Relaxed structures: CaIn2O4

One point defect at a time was put into CaIn2O4: Ca vacancy; O interstitial. The perfect cell has 28 atoms. Its lattice was held, and the atoms relaxed.

CaIn2O4 (Fd-3m), relaxed in PBEsol (VASP):
{"group": "Fd-3m", "origin": 2, "cell": {"a": 9.278}, "sites": [["Ca", "8b", 0.125, 0.125, 0.625], ["In", "16c", 0, 0, 0], ["O", "32e", 0.0136, 0.0136, 0.2364]]}

A neutral Ca vacancy in CaIn2O4 (Fd-3m), 28-atom cell, spin-polarized, relaxed in PBEsol (VASP):
{"group": "P-4m2", "cell": {"a": 6.561, "c": 9.278}, "sites": [["Ca", "1b", 0.5, 0.5, 0], ["Ca", "2g", 0, 0.5, 0.2556], ["In", "4j", 0, 0.2507, 0.8764], ["In", "4k", 0.2559, 0.5, 0.6257], ["O", "4j", 0, 0.2225, 0.1129], ["O", "4j", 0, 0.2956, 0.6404], ["O", "4k", 0.2233, 0.5, 0.8637], ["O", "4k", 0.2803, 0.5, 0.388]]}

A neutral O interstitial in CaIn2O4 (Fd-3m), 28-atom cell, relaxed in PBEsol (VASP):
29
Lattice="-4.6392 -4.6392 0 -4.6392 4.6392 0 0 0 -9.2785" pbc="T T T"
O -3.611 -1.082 -8.302
O -5.701 1.022 -8.33
In -5.843 -1.154 -8.247
In -3.534 1.131 -8.188
O -1.338 1.283 -8.135
O -3.428 3.344 -8.118
Ca -6.947 2.296 -7.017
O -5.991 -1.234 -6.124
In -1.197 1.176 -6.009
O -3.42 1.264 -6.018
In -3.511 3.471 -5.913
O -3.654 -3.596 -5.733
O -1.087 -0.966 -5.71
Ca -4.637 -0.18 -4.718
O -5.82 -2.688 -4.021
O -3.632 3.628 -3.736
In -8.036 1.134 -3.556
O -5.852 1.205 -3.464
In -5.76 3.379 -3.55
O -3.261 -1.337 -3.402
O -0.92 0.891 -2.987
Ca -2.456 2.419 -2.279
O -7.887 1.233 -1.356
O -5.849 3.27 -1.359
In -3.42 -1.221 -1.208
In -5.745 1.107 -1.242
O -5.622 -1.069 -1.111
O -3.589 0.95 -1.082
Ca -4.671 -4.594 -0.143
